Relaxed structures: InAl4P4As

In InAl4P4As, every P atom was replaced by N or Sb. Each began in the structure of InAl4P4As, and the atoms and the lattice relaxed within its symmetry.

InAl4P4As (I-4), relaxed in LDA (GPAW):
{"group": "I-4", "cell": {"a": 8.766, "c": 5.55}, "sites": [["Al", "8g", 0.1018, 0.7992, 0.2423], ["As", "2b", 0, 0, 0.5], ["In", "2d", 0, 0.5, 0.75], ["P", "8g", 0.1053, 0.2926, 0.0157]]}

InAl4P4As (I-4), relaxed in rSCAN (GPAW):
{"group": "I-4", "cell": {"a": 8.836, "c": 5.596}, "sites": [["Al", "8g", 0.1017, 0.7993, 0.2422], ["As", "2b", 0, 0, 0.5], ["In", "2d", 0, 0.5, 0.75], ["P", "8g", 0.1057, 0.2919, 0.0167]]}

InAl4N4As (I-4), relaxed in PBEsol (VASP):
{"group": "I-4", "cell": {"a": 7.407, "c": 4.837}, "sites": [["Al", "8g", 0.1176, 0.7779, 0.2017], ["As", "2b", 0, 0, 0.5], ["In", "2d", 0, 0.5, 0.75], ["N", "8g", 0.1043, 0.2932, 0.0322]]}

InAl4Sb4As (I-4), relaxed in PBEsol (VASP):
{"group": "I-4", "cell": {"a": 9.688, "c": 6.135}, "sites": [["Al", "8g", 0.0946, 0.8122, 0.2662], ["As", "2b", 0, 0, 0.5], ["In", "2d", 0, 0.5, 0.75], ["Sb", "8g", 0.1056, 0.2885, 0.013]]}

InAl4Sb4As (I-4), relaxed in LDA (GPAW):
{"group": "I-4", "cell": {"a": 9.579, "c": 6.065}, "sites": [["Al", "8g", 0.0947, 0.8117, 0.2658], ["As", "2b", 0, 0, 0.5], ["In", "2d", 0, 0.5, 0.75], ["Sb", "8g", 0.1054, 0.2889, 0.0124]]}

InAl4Sb4As (I-4), relaxed in rSCAN (GPAW):
{"group": "I-4", "cell": {"a": 9.695, "c": 6.138}, "sites": [["Al", "8g", 0.0945, 0.8121, 0.2656], ["As", "2b", 0, 0, 0.5], ["In", "2d", 0, 0.5, 0.75], ["Sb", "8g", 0.1059, 0.2884, 0.0133]]}

InAl4Sb4As (I-4), relaxed in HSE06 (VASP):
{"group": "I-4", "cell": {"a": 9.697, "c": 6.139}, "sites": [["Al", "8g", 0.0945, 0.8122, 0.2657], ["As", "2b", 0, 0, 0.5], ["In", "2d", 0, 0.5, 0.75], ["Sb", "8g", 0.1058, 0.2884, 0.0132]]}
